Relaxed structures: MoCrC2Te2

In MoCrC2Te2, every Te atom was replaced by S or Se. Each began in the structure of MoCrC2Te2, and the atoms and the lattice relaxed within its symmetry.

MoCrC2Se2 (P2/m), unstable to distortion according to a learned potential, relaxed in PBEsol:
{"group": "P2/m", "cell": {"a": 5.02, "b": 3.041, "c": 5.819, "beta": 105.78}, "sites": [["C", "2m", 0.261, 0, 0.2999], ["Cr", "1a", 0, 0, 0], ["Mo", "1h", 0.5, 0.5, 0.5], ["Se", "2n", 0.2721, 0.5, 0.8364]]}
